Computed properties of Mg2CdZnO4 (Cm)

The starting structure is that of ZnO (P6_3mc), with 1/2 of the Zn replaced by Mg and 1/4 of the Zn replaced by Cd in one ordered arrangement.

The DFT code relaxed the cell in PBE, with the DFT code's soft PAW datasets, plane waves to 420 eV, Gaussian smearing of 0.1 eV. That geometry also served for the hybrid HSEsol. A copy was also relaxed with the machine-learned potential MACE-MPA-0.

Computing times, on virtual CPUs of a shared Intel Xeon (Granite Rapids) server
Method | k-points | One run
PBE | 12×12×8 | 2.1 min on 2 CPUs
r2SCAN | 12×12×8 | 2.4 min on 2 CPUs
HSEsol | 7×7×4 | 3.5 min on 4 CPUs
MACE-MPA-0 | n/a | under 1 s on 1 CPU
One run is the wall time to compute the 8-atom cell from scratch, at fixed geometry with those k-points, plus any analysis of its bands, orbitals and charges, which differs between methods.

data_Mg2CdZnO4
_symmetry_space_group_name_H-M 'Cm'
_symmetry_Int_Tables_number 8
_cell_length_a 12.234
_cell_length_b 3.38
_cell_length_c 5.846
_cell_angle_alpha 90
_cell_angle_beta 118.2
_cell_angle_gamma 90
loop_
_atom_site_label
_atom_site_fract_x
_atom_site_fract_y
_atom_site_fract_z
O1 0.0571 0 0.3689
O2 0.7927 0 0.4615
O3 0.5742 0 0.9274
O4 0.3139 0 0.9785
Mg1 0.7562 0 0.0849
Mg2 0.5039 0 0.1666
Zn1 0.2443 0 0.5839
Cd1 0.9971 0 0.6678

Mg has 4 O at 1.96 to 2.05 Å; Zn has 4 O at 2.03 to 2.05 Å; Cd has 4 O at 2.17 to 2.20 Å.

Property | Method and value
Band gap (eV) | PBE gives 1.39, HSEsol gives 2.77
Formation energy (eV/atom) | PBE gives −1.892
Volume per atom (Å³) | PBE gives 13.31, MACE-MPA-0 gives 13.33
Bulk modulus (GPa) | MACE-MPA-0 gives 100
Harmonic-mean electron mass (m_e) | PBE gives 0.239
Harmonic-mean hole mass (m_e) | PBE gives 0.84

In PBE the gap is direct; the valence edge is mainly O p.

At 0 K, MACE-MPA-0 finds no imaginary vibration in a supercell of 64 atoms.